Computed properties of Hf2Fe2RhPdAl2 (P-4m2)

This crystal was modelled from Ti2Fe2RhPtAl2 (P-4m2) by replacing Pt by Pd, then replacing Ti by Hf.

PBEsol: plane-wave DFT (GPAW), gave the structure
HSE06: hybrid DFT (our DFT code), at the PBEsol geometry
PET-OMat-S: machine-learned potential, relaxed for itself
mBEEF: meta-GGA DFT (VASP), at the PBEsol geometry

Computing times, on virtual CPUs of a shared AMD EPYC server
Method | k-points | One run
PBEsol (GPAW) | 9×9×6 | not given
mBEEF (VASP) | 9×9×6 | not given
HSE06 (our DFT code) | 7×7×5 | 2.4 min on 8 CPUs
HSE12s (our DFT code) | 7×7×5 | 3 min on 8 CPUs
PET-OMat-S | n/a | under 1 s on 1 CPU
PBEsol+DMFT (w2dynamics) | 10×10×8 | not given
One run is the wall time to compute the 8-atom cell from scratch, at fixed geometry with those k-points, plus any analysis of its bands, orbitals and charges, which differs between methods. DMFT's k-points and times are for primitive cells, which can have fewer atoms, and one run covers its bands and all the iterations of its loop.

HSE06 tends to make a metal's bands too wide and its moments too large, so a GGA is often nearer to measurement. mBEEF is a meta-GGA that was fitted to molecules, solids and adsorption together. The density of states is a broadened average over interpolated bands, and can be 20% or more from the value at the Fermi level itself. The spins were started parallel, and another order may lie lower. A review of the runs doubts the spin moment per atom and density of states from HSE12s (our DFT code), as the run may have ended in a false, metastable or unconverged electronic or spin state.

Tetragonal, P-4m2 (No. 115), with a = 4.340 Å, c = 6.152 Å
Al 2g (1/2, 0, 0.250)
Hf 2g (0, 1/2, 0.247)
Fe 1a (0, 0, 0), 1c (1/2, 1/2, 1/2)
Rh 1b (1/2, 1/2, 0)
Pd 1d (0, 0, 1/2)

Property | Method and value
Formation energy (eV/atom) | PBEsol gives −0.637, PET-OMat-S gives −0.629
Spin moment per atom (μB) | PBEsol gives 0.04, HSE06 gives 0.12, mBEEF gives 0.12
Volume per atom (Å³) | PBEsol gives 14.49, PET-OMat-S gives 14.82
Bulk modulus (GPa) | PET-OMat-S gives 175
Density of states at E_F (states/eV per atom) | PBEsol gives 0.48, HSE06 gives 0.14, mBEEF gives 0.31

It has no band gap in PBEsol. It has none in HSE06 or HSE12s either. rVV10 in our DFT code has no result, as its electronic state failed the program's own checks. r2SCAN in our DFT code has no result, as its electronic state failed the program's own checks. Dynamical mean-field theory (PBEsol+DMFT in w2dynamics; U = 6.6 eV and J = 0.82 eV on Fe d; U = 5.1 eV and J = 0.7 eV on Pd d; U = 4.5 eV and J = 0.67 eV on Rh d) describes the paramagnet at 600 K. Such results depend on U and J. The paramagnet is a Fermi liquid. It has a mass enhancement of 1.6 and no large unscreened d moment.

At 0 K, PET-OMat-S finds no imaginary vibration in a supercell of 64 atoms.